Relaxed structures: SnSi2CGe2

In strained SnSi2CGe2, one Ge atom in 8 (3-fold site) was replaced by P, As or Bi. All runs used one cell of 24 atoms, in which the atoms and the lattice normal to the strained plane relaxed.

SnSi2CGe2 (P3m1), under -2% of biaxial strain in the (0001) plane (on the ordered crystal's own axes), relaxed in r2SCAN:
{"group": "P3m1", "cell": {"a": 3.716, "c": 9.409}, "sites": [["C", "1b", "1/3", "2/3", 0.8941], ["Ge", "1a", 0, 0, 0.5972], ["Ge", "1c", "2/3", "1/3", 0.2506], ["Si", "1a", 0, 0, 0.3444], ["Si", "1b", "1/3", "2/3", 0.6936], ["Sn", "1c", "2/3", "1/3", 0.9701]]}

P substituting for Ge (3-fold site) in SnSi2CGe2 (P3m1), under -2% of biaxial strain in the (0001) plane (on the ordered crystal's own axes), 1 in 8, relaxed in PBEsol:
{"group": "P3m1", "cell": {"a": 7.432, "c": 9.365}, "sites": [["C", "1c", "2/3", "1/3", 0.8913], ["C", "3d", 0.1665, 0.333, 0.8978], ["Ge", "1b", "1/3", "2/3", 0.6008], ["Ge", "3d", 0.0027, 0.5014, 0.2479], ["Ge", "3d", 0.3304, 0.1652, 0.5977], ["P", "1a", 0, 0, 0.2525], ["Si", "1b", "1/3", "2/3", 0.3473], ["Si", "1c", "2/3", "1/3", 0.6893], ["Si", "3d", 0.1664, 0.3328, 0.6958], ["Si", "3d", 0.3302, 0.1651, 0.3443], ["Sn", "1a", 0, 0, 0.9664], ["Sn", "3d", 0.5008, 0.0016, 0.9673]]}

P substituting for Ge (3-fold site) in SnSi2CGe2 (P3m1), under -2% of biaxial strain in the (0001) plane (on the ordered crystal's own axes), 1 in 8, relaxed in r2SCAN:
{"group": "P3m1", "cell": {"a": 7.432, "c": 9.392}, "sites": [["C", "1c", "2/3", "1/3", 0.8912], ["C", "3d", 0.1669, 0.3337, 0.8965], ["Ge", "1b", "1/3", "2/3", 0.5999], ["Ge", "3d", 0.0025, 0.5012, 0.2486], ["Ge", "3d", 0.331, 0.1655, 0.5977], ["P", "1a", 0, 0, 0.2539], ["Si", "1b", "1/3", "2/3", 0.3468], ["Si", "1c", "2/3", "1/3", 0.6897], ["Si", "3d", 0.1666, 0.3331, 0.695], ["Si", "3d", 0.3305, 0.1653, 0.3449], ["Sn", "1a", 0, 0, 0.9663], ["Sn", "3d", 0.5007, 0.0014, 0.9681]]}

As substituting for Ge (3-fold site) in SnSi2CGe2 (P3m1), under -2% of biaxial strain in the (0001) plane (on the ordered crystal's own axes), 1 in 8, spin-polarized, relaxed in PBEsol:
{"group": "P3m1", "cell": {"a": 7.432, "c": 9.423}, "sites": [["As", "1a", 0, 0, 0.2506], ["C", "1c", "2/3", "1/3", 0.8938], ["C", "3d", 0.1675, 0.3349, 0.8955], ["Ge", "1b", "1/3", "2/3", 0.5984], ["Ge", "3d", 0.0027, 0.5014, 0.2476], ["Ge", "3d", 0.3323, 0.1662, 0.5991], ["Si", "1b", "1/3", "2/3", 0.3464], ["Si", "1c", "2/3", "1/3", 0.6933], ["Si", "3d", 0.167, 0.334, 0.6947], ["Si", "3d", 0.3394, 0.1697, 0.3476], ["Sn", "1a", 0, 0, 0.96], ["Sn", "3d", 0.5005, 0.0009, 0.968]]}

As substituting for Ge (3-fold site) in SnSi2CGe2 (P3m1), under -2% of biaxial strain in the (0001) plane (on the ordered crystal's own axes), 1 in 8, spin-polarized, relaxed in r2SCAN:
{"group": "P3m1", "cell": {"a": 7.432, "c": 9.447}, "sites": [["As", "1a", 0, 0, 0.2518], ["C", "1c", "2/3", "1/3", 0.8935], ["C", "3d", 0.1678, 0.3356, 0.8943], ["Ge", "1b", "1/3", "2/3", 0.5976], ["Ge", "3d", 0.0024, 0.5012, 0.2486], ["Ge", "3d", 0.3328, 0.1664, 0.5989], ["Si", "1b", "1/3", "2/3", 0.346], ["Si", "1c", "2/3", "1/3", 0.6934], ["Si", "3d", 0.1671, 0.3343, 0.6939], ["Si", "3d", 0.3393, 0.1696, 0.3481], ["Sn", "1a", 0, 0, 0.9602], ["Sn", "3d", 0.5003, 0.0006, 0.9687]]}

Bi substituting for Ge (3-fold site) in SnSi2CGe2 (P3m1), under -2% of biaxial strain in the (0001) plane (on the ordered crystal's own axes), 1 in 8, spin-polarized, relaxed in PBEsol:
{"group": "P3m1", "cell": {"a": 7.432, "c": 9.576}, "sites": [["Bi", "1a", 0, 0, 0.2427], ["C", "1c", "2/3", "1/3", 0.899], ["C", "3d", 0.1697, 0.3393, 0.8904], ["Ge", "1b", "1/3", "2/3", 0.592], ["Ge", "3d", 0.002, 0.501, 0.2476], ["Ge", "3d", 0.3355, 0.1678, 0.6031], ["Si", "1b", "1/3", "2/3", 0.3445], ["Si", "1c", "2/3", "1/3", 0.7021], ["Si", "3d", 0.1686, 0.3371, 0.6925], ["Si", "3d", 0.361, 0.1805, 0.3566], ["Sn", "1a", 0, 0, 0.9401], ["Sn", "3d", 0.001, 0.5005, 0.9696]]}

Bi substituting for Ge (3-fold site) in SnSi2CGe2 (P3m1), under -2% of biaxial strain in the (0001) plane (on the ordered crystal's own axes), 1 in 8, spin-polarized, relaxed in r2SCAN:
{"group": "P3m1", "cell": {"a": 7.432, "c": 9.588}, "sites": [["Bi", "1a", 0, 0, 0.2433], ["C", "1c", "2/3", "1/3", 0.8979], ["C", "3d", 0.1695, 0.339, 0.8896], ["Ge", "1b", "1/3", "2/3", 0.5927], ["Ge", "3d", 0.0017, 0.5009, 0.2489], ["Ge", "3d", 0.3356, 0.1678, 0.6028], ["Si", "1b", "1/3", "2/3", 0.3449], ["Si", "1c", "2/3", "1/3", 0.7012], ["Si", "3d", 0.1685, 0.3371, 0.6919], ["Si", "3d", 0.3597, 0.1799, 0.3563], ["Sn", "1a", 0, 0, 0.9414], ["Sn", "3d", 0.0007, 0.5004, 0.97]]}
